Relaxed structures: W2MoS5Se

In W2MoS5Se, every W atom was replaced by Ti, Nb or Re. Each began in the structure of W2MoS5Se, and the atoms and the lattice relaxed within its symmetry.

W2MoS5Se (Cm), relaxed in r2SCAN+D3(BJ) (our DFT code):
{"group": "Cm", "cell": {"a": 16.577, "b": 3.19, "c": 6.526, "beta": 106.31}, "sites": [["Mo", "2a", 0.4988, 0.5, 0.9961], ["S", "2a", 0.0284, 0.5, 0.752], ["S", "2a", 0.1941, 0, 0.747], ["S", "2a", 0.2501, 0, 0.2423], ["S", "2a", 0.3606, 0.5, 0.7453], ["S", "2a", 0.4143, 0.5, 0.2414], ["Se", "2a", 0.0853, 0.5, 0.2687], ["W", "2a", 0.167, 0.5, 0.9958], ["W", "2a", 0.3326, 0, 0.993]]}

W2MoS5Se (Cm), relaxed in rVV10 (our DFT code):
{"group": "Cm", "cell": {"a": 16.827, "b": 3.239, "c": 6.561, "beta": 106.44}, "sites": [["Mo", "2a", 0.4987, 0.5, 0.9958], ["S", "2a", 0.0282, 0.5, 0.7496], ["S", "2a", 0.1939, 0, 0.7444], ["S", "2a", 0.2504, 0, 0.2448], ["S", "2a", 0.3604, 0.5, 0.7423], ["S", "2a", 0.4145, 0.5, 0.2437], ["Se", "2a", 0.0856, 0.5, 0.2725], ["W", "2a", 0.167, 0.5, 0.9958], ["W", "2a", 0.3326, 0, 0.9928]]}

W2MoS5Se (Cm), relaxed in SCAN+rVV10 (VASP):
{"group": "Cm", "cell": {"a": 16.551, "b": 3.183, "c": 6.573, "beta": 105.93}, "sites": [["Mo", "2a", 0.0011, 0, 0.0033], ["S", "2a", 0.0865, 0, 0.7607], ["S", "2a", 0.1387, 0, 0.2524], ["S", "2a", 0.2506, 0.5, 0.7603], ["S", "2a", 0.3052, 0.5, 0.251], ["S", "2a", 0.4709, 0, 0.2457], ["Se", "2a", 0.415, 0, 0.7332], ["W", "2a", 0.1675, 0.5, 0.0071], ["W", "2a", 0.3331, 0, 0.0045]]}

W2MoS5Se (Cm), relaxed in HSE06+D3(BJ) (our DFT code):
{"group": "Cm", "cell": {"a": 16.312, "b": 3.14, "c": 6.27, "beta": 106.73}, "sites": [["Mo", "2a", 0.4988, 0.5, 0.9956], ["S", "2a", 0.0268, 0.5, 0.7412], ["S", "2a", 0.1931, 0, 0.7366], ["S", "2a", 0.2513, 0, 0.2533], ["S", "2a", 0.3597, 0.5, 0.7348], ["S", "2a", 0.416, 0.5, 0.2524], ["Se", "2a", 0.0861, 0.5, 0.2787], ["W", "2a", 0.1668, 0.5, 0.9956], ["W", "2a", 0.3328, 0, 0.9935]]}

Ti2MoS5Se (Cm), relaxed in rVV10 (our DFT code):
{"group": "Cm", "cell": {"a": 17.506, "b": 3.332, "c": 6.333, "beta": 107.87}, "sites": [["Mo", "2a", 0.0034, 0, 0.0045], ["S", "2a", 0.0848, 0, 0.7504], ["S", "2a", 0.14, 0, 0.2624], ["S", "2a", 0.2496, 0.5, 0.758], ["S", "2a", 0.3046, 0.5, 0.2558], ["S", "2a", 0.4737, 0, 0.2506], ["Se", "2a", 0.4162, 0, 0.7238], ["Ti", "2a", 0.1628, 0.5, 0.0059], ["Ti", "2a", 0.3336, 0, 0.007]]}

Ti2MoS5Se (Cm), relaxed in SCAN+rVV10 (VASP):
{"group": "Cm", "cell": {"a": 17.283, "b": 3.29, "c": 6.354, "beta": 107.64}, "sites": [["Mo", "2a", 0.4961, 0.5, 0.9963], ["S", "2a", 0.0262, 0.5, 0.7541], ["S", "2a", 0.1959, 0, 0.7477], ["S", "2a", 0.2503, 0, 0.2392], ["S", "2a", 0.3605, 0.5, 0.7421], ["S", "2a", 0.4149, 0.5, 0.2464], ["Se", "2a", 0.083, 0.5, 0.2693], ["Ti", "2a", 0.1671, 0.5, 0.9927], ["Ti", "2a", 0.3373, 0, 0.9939]]}

Ti2MoS5Se (Cm), relaxed in HSE06+D3(BJ) (our DFT code):
{"group": "Cm", "cell": {"a": 16.996, "b": 3.229, "c": 6.092, "beta": 107.89}, "sites": [["Mo", "2a", 0.0033, 0, 0.0043], ["S", "2a", 0.0839, 0, 0.743], ["S", "2a", 0.1406, 0, 0.268], ["S", "2a", 0.2488, 0.5, 0.7515], ["S", "2a", 0.3049, 0.5, 0.2614], ["S", "2a", 0.475, 0, 0.2578], ["Se", "2a", 0.4162, 0, 0.7206], ["Ti", "2a", 0.1624, 0.5, 0.005], ["Ti", "2a", 0.3336, 0, 0.0066]]}

Nb2MoS5Se (Cm), relaxed in r2SCAN+D3(BJ) (our DFT code):
{"group": "Cm", "cell": {"a": 17.129, "b": 3.299, "c": 6.436, "beta": 107.55}, "sites": [["Mo", "2a", 0.0006, 0, 0.0034], ["Nb", "2a", 0.1628, 0.5, 0.0065], ["Nb", "2a", 0.3402, 0, 0.0062], ["S", "2a", 0.0813, 0, 0.7519], ["S", "2a", 0.1375, 0, 0.2602], ["S", "2a", 0.2486, 0.5, 0.7584], ["S", "2a", 0.3049, 0.5, 0.2541], ["S", "2a", 0.477, 0, 0.2547], ["Se", "2a", 0.4159, 0, 0.723]]}

Nb2MoS5Se (Cm), relaxed in rVV10 (our DFT code):
{"group": "Cm", "cell": {"a": 17.352, "b": 3.344, "c": 6.484, "beta": 107.74}, "sites": [["Mo", "2a", 0.0007, 0, 0.0039], ["Nb", "2a", 0.1631, 0.5, 0.0068], ["Nb", "2a", 0.3394, 0, 0.0061], ["S", "2a", 0.0812, 0, 0.7505], ["S", "2a", 0.1381, 0, 0.2625], ["S", "2a", 0.2483, 0.5, 0.7562], ["S", "2a", 0.3056, 0.5, 0.2563], ["S", "2a", 0.477, 0, 0.2563], ["Se", "2a", 0.4153, 0, 0.7198]]}

Nb2MoS5Se (Cm), relaxed in SCAN+rVV10 (VASP):
{"group": "Cm", "cell": {"a": 17.115, "b": 3.297, "c": 6.482, "beta": 107.26}, "sites": [["Mo", "2a", 0.4995, 0.5, 0.9966], ["Nb", "2a", 0.1595, 0.5, 0.994], ["Nb", "2a", 0.3374, 0, 0.9933], ["S", "2a", 0.0235, 0.5, 0.7472], ["S", "2a", 0.1957, 0, 0.7487], ["S", "2a", 0.251, 0, 0.2391], ["S", "2a", 0.363, 0.5, 0.7414], ["S", "2a", 0.4183, 0.5, 0.2461], ["Se", "2a", 0.0835, 0.5, 0.2752]]}

Nb2MoS5Se (Cm), relaxed in HSE06+D3(BJ) (our DFT code):
{"group": "Cm", "cell": {"a": 16.815, "b": 3.241, "c": 6.215, "beta": 108.02}, "sites": [["Mo", "2a", 0.0004, 0, 0.0039], ["Nb", "2a", 0.1621, 0.5, 0.0059], ["Nb", "2a", 0.3413, 0, 0.006], ["S", "2a", 0.0796, 0, 0.7418], ["S", "2a", 0.1388, 0, 0.2701], ["S", "2a", 0.2473, 0.5, 0.7503], ["S", "2a", 0.3058, 0.5, 0.2617], ["S", "2a", 0.4789, 0, 0.2659], ["Se", "2a", 0.4146, 0, 0.7128]]}

Re2MoS5Se (Cm), relaxed in rVV10 (our DFT code):
{"group": "Cm", "cell": {"a": 17.462, "b": 3.14, "c": 6.537, "beta": 107.73}, "sites": [["Mo", "2a", 0.002, 0, 0.0034], ["Re", "2a", 0.1573, 0.5, 0.0087], ["Re", "2a", 0.3475, 0, 0.0042], ["S", "2a", 0.0822, 0, 0.753], ["S", "2a", 0.1387, 0, 0.2629], ["S", "2a", 0.2489, 0.5, 0.7791], ["S", "2a", 0.3018, 0.5, 0.2325], ["S", "2a", 0.4769, 0, 0.2617], ["Se", "2a", 0.4134, 0, 0.7127]]}

Re2MoS5Se (Cm), relaxed in SCAN+rVV10 (VASP):
{"group": "Cm", "cell": {"a": 17.192, "b": 3.084, "c": 6.562, "beta": 107.23}, "sites": [["Mo", "2a", 0.0017, 0, 0.0023], ["Re", "2a", 0.1573, 0.5, 0.0089], ["Re", "2a", 0.3478, 0, 0.004], ["S", "2a", 0.0833, 0, 0.759], ["S", "2a", 0.1374, 0, 0.2563], ["S", "2a", 0.2499, 0.5, 0.7865], ["S", "2a", 0.3011, 0.5, 0.226], ["S", "2a", 0.476, 0, 0.2559], ["Se", "2a", 0.4142, 0, 0.7195]]}

Re2MoS5Se (Cm), relaxed in HSE06+D3(BJ) (our DFT code):
{"group": "Cm", "cell": {"a": 16.998, "b": 3.04, "c": 6.248, "beta": 107.91}, "sites": [["Mo", "2a", 0.0025, 0, 0.0031], ["Re", "2a", 0.1571, 0.5, 0.0082], ["Re", "2a", 0.348, 0, 0.0046], ["S", "2a", 0.0811, 0, 0.7453], ["S", "2a", 0.1388, 0, 0.2697], ["S", "2a", 0.2484, 0.5, 0.7747], ["S", "2a", 0.3014, 0.5, 0.2367], ["S", "2a", 0.4781, 0, 0.2688], ["Se", "2a", 0.4133, 0, 0.7074]]}

Ti2MoS5Se (Cm), held on the lattice of W2MoS5Se, relaxed in r2SCAN+D3(BJ) (our DFT code):
{"group": "Cm", "cell": {"a": 16.578, "b": 3.19, "c": 6.526, "beta": 106.31}, "sites": [["Mo", "2a", 0.0032, 0, 0.0023], ["S", "2a", 0.0862, 0, 0.7553], ["S", "2a", 0.1397, 0, 0.2532], ["S", "2a", 0.2504, 0.5, 0.7633], ["S", "2a", 0.3043, 0.5, 0.2522], ["S", "2a", 0.473, 0, 0.2439], ["Se", "2a", 0.4163, 0, 0.7334], ["Ti", "2a", 0.163, 0.5, 0.0046], ["Ti", "2a", 0.3325, 0, 0.0101]]}

Ti2MoS5Se (Cm), held on the lattice of W2MoS5Se, relaxed in rVV10 (our DFT code):
{"group": "Cm", "cell": {"a": 16.827, "b": 3.239, "c": 6.561, "beta": 106.44}, "sites": [["Mo", "2a", 0.003, 0, 0.0029], ["S", "2a", 0.086, 0, 0.7533], ["S", "2a", 0.14, 0, 0.2548], ["S", "2a", 0.2504, 0.5, 0.7623], ["S", "2a", 0.3044, 0.5, 0.2539], ["S", "2a", 0.4731, 0, 0.2464], ["Se", "2a", 0.4158, 0, 0.7296], ["Ti", "2a", 0.163, 0.5, 0.0039], ["Ti", "2a", 0.3329, 0, 0.0113]]}

Ti2MoS5Se (Cm), held on the lattice of W2MoS5Se, relaxed in SCAN+rVV10 (VASP):
{"group": "Cm", "cell": {"a": 16.551, "b": 3.183, "c": 6.572, "beta": 105.91}, "sites": [["Mo", "2a", 0.003, 0, 0.0019], ["S", "2a", 0.0861, 0, 0.7552], ["S", "2a", 0.1392, 0, 0.25], ["S", "2a", 0.2514, 0.5, 0.7662], ["S", "2a", 0.3036, 0.5, 0.2514], ["S", "2a", 0.473, 0, 0.2429], ["Se", "2a", 0.4167, 0, 0.7357], ["Ti", "2a", 0.1624, 0.5, 0.002], ["Ti", "2a", 0.3333, 0, 0.0131]]}

Ti2MoS5Se (Cm), held on the lattice of W2MoS5Se, relaxed in HSE06+D3(BJ) (our DFT code):
{"group": "Cm", "cell": {"a": 16.313, "b": 3.14, "c": 6.269, "beta": 106.75}, "sites": [["Mo", "2a", 0.0034, 0, 0.0032], ["S", "2a", 0.085, 0, 0.7447], ["S", "2a", 0.1414, 0, 0.2643], ["S", "2a", 0.2491, 0.5, 0.7535], ["S", "2a", 0.3052, 0.5, 0.2604], ["S", "2a", 0.4744, 0, 0.2544], ["Se", "2a", 0.4155, 0, 0.7244], ["Ti", "2a", 0.1623, 0.5, 0.0045], ["Ti", "2a", 0.3323, 0, 0.0088]]}
